Tetragonal LaPO4 from first principles

This crystal was modelled from LaBiO4 (I41/a; itself a constructed crystal) by replacing Bi by Sb, then replacing Sb by P.

The geometry is from HSE06 (VASP, 520 eV cutoff) under symmetry constraints. Values from r2SCAN (VASP) and the machine-learned potential MACE-MPA-0 follow a separate relaxation.

Computing times, on virtual CPUs of a shared AMD EPYC server
Method | k-points | One run
HSE06 (VASP) | 3×3×3 | 11 min on 16 CPUs
r2SCAN (VASP) | 6×6×6 | 26 min on 4 CPUs
SCAN (VASP) | 6×6×6 | 11 min on 2 CPUs
SOGGA11-X (VASP) | 3×3×3 | 5.4 min on 12 CPUs
HSE06+BSE (VASP) | 5×5×5 | 21 min on 16 CPUs
MACE-MPA-0 | n/a | under 1 s on 1 CPU
One run is the wall time to compute the 12-atom cell from scratch, at fixed geometry with those k-points, plus any analysis of its bands, orbitals and charges, which differs between methods. Semilocal runs correct the energies, forces and stresses of HSE06 (VASP) for a coarse k-mesh, and a single run's time leaves them out. The time of a method with +BSE in its name includes its semilocal bands and screening, but not the run whose gap it borrows.

The formation energy's elemental references include orthorhombic P. The HSE06 k-mesh is coarse, which can put its gap about 0.05 eV off.

The crystal is tetragonal (I41/a). Its primitive cell in extended XYZ format, in Å:
12
Lattice="-2.492 2.492 5.9351 2.492 -2.492 5.9351 2.492 2.492 -5.9351" pbc="T T T"
O 3.003 -1.181 3.812
O -0.511 1.181 5.091
O 1.181 0.511 6.779
O 1.311 -0.511 2.124
O 1.981 1.181 3.812
O 3.003 1.311 -0.844
O 1.311 1.981 0.844
O 3.673 0.511 2.124
La 0 2.492 2.968
La 0 0 0
P 2.492 0 2.968
P 0 0 5.935

At 0 K, MACE-MPA-0 finds no imaginary vibration at the zone centre.

Property | HSE06 | r2SCAN | MACE-MPA-0
Band gap (eV) | 6.92 | 5.13 | n/a
Formation energy (eV/atom) | −3.195 | −3.304 | −3.166
Volume per atom (Å³) | 12.29 | 12.31 | 12.58
Bulk modulus (GPa) | n/a | n/a | 141
Harmonic-mean hole mass (m_e) | 2.49 | 2.62 | n/a

SOGGA11-X typically makes a semiconductor's gap 1.6 eV too wide. The hybrid SOGGA11-X in the program VASP disagrees on the band gap, giving 9.25 eV.

A sample of this composition has been made, with a cell that fits P21/c (quoted by Shelyug et al., 2018).